ZrTaFe3Co (R3m)

ZrTaFe3Co was built from ZrNbCo4 (F-43m) by replacing 75% of the Co by Fe in an ordered pattern, then replacing Nb by Ta.

We optimised the atoms and lattice with plane-wave PBEsol in VASP, keeping the symmetry. We then ran MS-PBEl (VASP) on the result. For comparison we relaxed it with the machine-learned potential PET-OMat-S.

Computing times, on virtual CPUs of a shared Intel Xeon server
Method | k-points | One run
PBEsol (VASP) | 7×7×7 | not given
MS-PBEl (VASP) | 7×7×7 | not given
r2SCAN (GPAW) | 7×7×7 | 84 min on 8 CPUs
PET-OMat-S | n/a | under 1 s on 1 CPU
PBEsol+DMFT (w2dynamics) | 12×12×12 | not given
One run is the wall time to compute the 12-atom cell from scratch, at fixed geometry with those k-points, plus any analysis of its bands, orbitals and charges, which differs between methods. DMFT's k-points and times are for primitive cells, which can have fewer atoms, and one run covers its bands and all the iterations of its loop.

MS-PBEl is a meta-GGA “made simple”, meant for molecules on metals. The density of states is a broadened average over interpolated bands, and can be 20% or more from the value at the Fermi level itself. Bulk ZrTaFe3Co was computed with one antiparallel order, which can lower its symmetry. At its relaxed geometry under PBEsol, the parallel order ends about 30 meV per magnetic atom higher, and no other order was tried.

data_ZrTaFe3Co
_symmetry_space_group_name_H-M 'R3m'
_symmetry_Int_Tables_number 160
_cell_length_a 4.743
_cell_length_b 4.743
_cell_length_c 11.948
_cell_angle_alpha 90
_cell_angle_beta 90
_cell_angle_gamma 120
loop_
_atom_site_label
_atom_site_fract_x
_atom_site_fract_y
_atom_site_fract_z
Fe1 0.167 0.334 0.2076
Co1 0 0 0.3748
Zr1 0 0 0.9995
Ta1 0 0 0.7527

At 0 K, PET-OMat-S finds no imaginary vibration in a supercell of 48 atoms.

Property | Method and value
Formation energy (eV/atom) | PBEsol gives −0.268, PET-OMat-S gives −0.230
Volume per atom (Å³) | PBEsol gives 12.93, PET-OMat-S gives 13.63
Bulk modulus (GPa) | PET-OMat-S gives 130
Density of states within 0.4 eV of E_F (states/eV per atom) | PBEsol gives 1.14, MS-PBEl gives 0.95

It has no band gap in PBEsol, and the states at the Fermi level are mainly Fe d and Co d. Dynamical mean-field theory (PBEsol+DMFT in w2dynamics; U = 7.3 eV and J = 0.88 eV on Co d; U = 6.6 eV and J = 0.82 eV on Fe d) describes the paramagnet at 600 K. Such results depend on U and J. The paramagnet is a Fermi liquid. It has a mass enhancement of 1.8 and no large unscreened d moment.